Relaxed structures: Hf2FePtSb2

One point defect at a time was put into Hf2FePtSb2: Hf-on-Fe antisite; Fe-on-Sb antisite; Pt-on-Sb antisite. The perfect cell has 24 atoms. Its lattice was held, and the atoms relaxed.

Hf2FePtSb2 (I-42d), relaxed in r2SCAN:
{"group": "I-42d", "cell": {"a": 6.224, "c": 12.306}, "sites": [["Fe", "4a", 0, 0, 0], ["Hf", "8d", 0.2409, 0.75, 0.125], ["Pt", "4b", 0, 0, 0.5], ["Sb", "8d", 0.2295, 0.25, 0.125]]}

A neutral Hf-on-Fe antisite in Hf2FePtSb2 (I-42d), 24-atom cell, spin-polarized, relaxed in r2SCAN:
24
Lattice="-3.1118 3.1118 -6.1528 3.1118 -3.1118 -6.1528 -6.2237 -6.2237 0" pbc="T T T"
Sb -4.755 -4.758 -10.822
Sb -1.432 -1.588 -10.747
Hf -6.224 -3.112 -9.219
Sb -1.525 -4.53 -7.722
Sb 1.525 -1.694 -7.722
Hf -1.539 -1.602 -7.681
Hf -4.553 -4.658 -7.608
Sb -4.58 -1.634 -7.618
Sb -1.644 1.634 -7.618
Pt 0.01 -6.208 -6.151
Fe 3.026 -3.152 -6.155
Fe -3.026 -3.071 -6.155
Pt -0.01 -0.016 -6.151
Sb -4.58 -4.577 -4.67
Hf -1.551 -4.552 -4.716
Hf 1.551 -1.672 -4.716
Hf -4.603 -1.541 -4.614
Sb -1.68 -1.524 -4.594
Hf -1.62 1.541 -4.614
Pt -6.224 -3.112 -3.077
Pt 0 -3.112 -3.075
Fe -3.112 0 -3.085
Hf -4.783 -4.678 -1.456
Hf -1.573 -1.509 -1.528

A neutral Hf-on-Fe antisite in Hf2FePtSb2 (I-42d), 24-atom cell, spin-polarized, relaxed in PBEsol:
24
Lattice="-3.0948 3.0948 -6.1181 3.0948 -3.0948 -6.1181 -6.1897 -6.1897 0" pbc="T T T"
Sb -4.734 -4.733 -10.761
Sb -1.424 -1.582 -10.685
Hf -6.19 -3.095 -9.175
Pt -3.095 0 -9.171
Sb -1.518 -4.507 -7.681
Sb 1.518 -1.683 -7.681
Sb -7.817 -4.557 -7.576
Hf -4.529 -4.632 -7.562
Sb -4.562 -1.633 -7.576
Hf -1.53 -1.592 -7.636
Pt 0.008 -6.177 -6.116
Fe -3.008 -3.054 -6.121
Fe 3.008 -3.136 -6.121
Pt -0.008 -0.013 -6.116
Hf -1.539 -4.523 -4.694
Hf 1.539 -1.667 -4.694
Sb -4.55 -4.551 -4.643
Hf -4.58 -1.533 -4.586
Sb -1.67 -1.513 -4.566
Hf -1.609 1.533 -4.586
Pt -6.19 -3.095 -3.061
Fe -3.095 0 -3.066
Hf -1.565 -1.503 -1.518
Hf -4.756 -4.653 -1.444

A neutral Fe-on-Sb antisite in Hf2FePtSb2 (I-42d), 24-atom cell, spin-polarized, relaxed in r2SCAN (doubtful):
24
Lattice="-3.1118 3.1118 -6.1528 3.1118 -3.1118 -6.1528 -6.2237 -6.2237 0" pbc="T T T"
Fe -6.221 -6.221 -12.29
Sb -4.799 -4.67 -10.773
Sb -1.423 -1.551 -10.765
Fe -6.174 -3.068 -9.19
Pt -3.144 -0.025 -9.195
Hf -4.665 -4.566 -7.694
Sb -7.783 -4.535 -7.693
Sb -1.556 -4.542 -7.694
Fe -4.672 -1.756 -7.697
Sb 1.564 -1.683 -7.693
Hf -1.619 -1.596 -7.681
Fe -3.165 -3.064 -6.189
Pt -6.195 -0.016 -6.175
Pt -0.002 -0.003 -6.153
Hf -4.629 -1.557 -4.677
Hf -4.632 -7.797 -4.619
Sb -4.536 -4.674 -4.614
Sb -1.686 -1.557 -4.61
Hf -1.591 1.572 -4.631
Hf -1.598 -4.689 -4.546
Pt -6.218 -3.11 -3.089
Fe -3.113 0.002 -3.089
Hf -4.613 -4.702 -1.536
Hf -1.55 -1.541 -1.527

A neutral Fe-on-Sb antisite in Hf2FePtSb2 (I-42d), 24-atom cell, spin-polarized, relaxed in PBEsol:
24
Lattice="-3.0948 3.0948 -6.1181 3.0948 -3.0948 -6.1181 -6.1897 -6.1897 0" pbc="T T T"
Fe -0.012 0.007 -12.212
Sb -4.771 -4.648 -10.71
Sb -1.416 -1.559 -10.708
Fe -6.11 -3.019 -9.114
Pt -3.138 -0.045 -9.139
Sb -1.545 -4.515 -7.662
Fe -4.642 -1.735 -7.654
Sb -7.74 -4.514 -7.634
Hf -4.638 -4.546 -7.649
Sb 1.549 -1.671 -7.644
Hf -1.573 -1.598 -7.647
Fe -3.168 -3.022 -6.192
Pt -6.159 -0.031 -6.158
Pt -6.182 -6.195 -6.104
Hf -4.604 -7.758 -4.575
Hf -1.581 -4.663 -4.557
Sb -4.508 -4.639 -4.589
Sb -1.683 -1.551 -4.586
Hf -4.597 -1.549 -4.636
Hf -1.598 1.545 -4.581
Pt -6.188 -3.093 -3.065
Fe -3.091 0.006 -3.074
Hf -4.614 -4.687 -1.529
Hf -1.552 -1.51 -1.531

A neutral Pt-on-Sb antisite in Hf2FePtSb2 (I-42d), 24-atom cell, spin-polarized, relaxed in r2SCAN:
24
Lattice="-3.1118 3.1118 -6.1528 3.1118 -3.1118 -6.1528 -6.2237 -6.2237 0" pbc="T T T"
Sb -4.804 -4.695 -10.78
Sb -1.408 -1.546 -10.768
Fe -6.207 -3.11 -9.208
Hf -4.662 -4.608 -7.705
Sb -7.796 -4.525 -7.688
Sb -1.54 -4.531 -7.69
Pt -4.695 -1.762 -7.697
Sb 1.566 -1.728 -7.719
Hf -1.605 -1.584 -7.727
Fe -3.145 -3.076 -6.167
Pt -0.001 -0.013 -6.189
Pt -0.047 -6.161 -6.082
Fe -3.109 3.104 -6.143
Hf -4.631 -7.814 -4.683
Hf -4.649 -1.512 -4.656
Sb -4.541 -4.681 -4.617
Sb -1.691 -1.542 -4.604
Hf -1.6 1.544 -4.625
Hf -1.558 -4.659 -4.462
Pt -6.211 -3.119 -3.074
Pt 0.046 -3.056 -3.098
Fe -3.124 0.002 -3.102
Hf -4.597 -4.686 -1.503
Hf -1.565 -1.59 -1.525

A neutral Pt-on-Sb antisite in Hf2FePtSb2 (I-42d), 24-atom cell, spin-polarized, relaxed in PBEsol (doubtful):
24
Lattice="-3.0948 3.0948 -6.1181 3.0948 -3.0948 -6.1181 -6.1897 -6.1897 0" pbc="T T T"
Sb -4.777 -4.669 -10.716
Sb -1.397 -1.545 -10.704
Hf -4.653 -4.554 -7.675
Pt -4.679 -1.703 -7.656
Sb 1.568 -1.692 -7.658
Hf -1.571 -1.594 -7.665
Sb -7.74 -4.508 -7.642
Sb -1.551 -4.508 -7.646
Pt -0.042 -6.132 -6.057
Fe -3.143 -3.048 -6.15
Pt 0.005 -0.008 -6.139
Fe -3.082 3.081 -6.117
Hf -4.596 -7.747 -4.604
Sb -4.52 -4.65 -4.6
Hf -4.604 -1.53 -4.628
Sb -1.68 -1.548 -4.585
Hf -1.583 1.536 -4.592
Hf -1.589 -4.661 -4.469
Fe -3.104 -6.209 -3.076
Pt -6.173 -3.097 -3.06
Pt 0.031 -3.062 -3.062
Fe -3.1 -0.003 -3.068
Hf -4.558 -4.689 -1.516
Hf -1.55 -1.546 -1.514

A neutral Pt-on-Sb antisite in Hf2FePtSb2 (I-42d), 24-atom cell, spin-polarized, relaxed in r2SCAN+rVV10:
24
Lattice="-3.1014 3.1014 -6.1329 3.1014 -3.1014 -6.1329 -6.2029 -6.2029 0" pbc="T T T"
Sb -4.785 -4.678 -10.744
Sb -1.406 -1.542 -10.733
Fe -6.184 -3.097 -9.176
Hf -4.646 -4.593 -7.679
Sb -7.769 -4.512 -7.664
Sb -1.536 -4.518 -7.666
Pt -4.676 -1.748 -7.67
Sb 1.56 -1.721 -7.693
Hf -1.6 -1.581 -7.702
Pt -0.001 -0.013 -6.168
Pt -0.047 -6.142 -6.064
Fe -3.133 -3.068 -6.146
Fe -3.098 3.094 -6.124
Hf -4.613 -7.786 -4.665
Sb -4.528 -4.665 -4.601
Hf -4.632 -1.509 -4.641
Sb -1.683 -1.537 -4.59
Hf -1.596 1.539 -4.61
Hf -1.557 -4.641 -4.456
Pt -6.191 -3.109 -3.064
Pt 0.046 -3.046 -3.09
Fe -3.113 0 -3.091
Hf -4.586 -4.672 -1.498
Hf -1.56 -1.584 -1.521
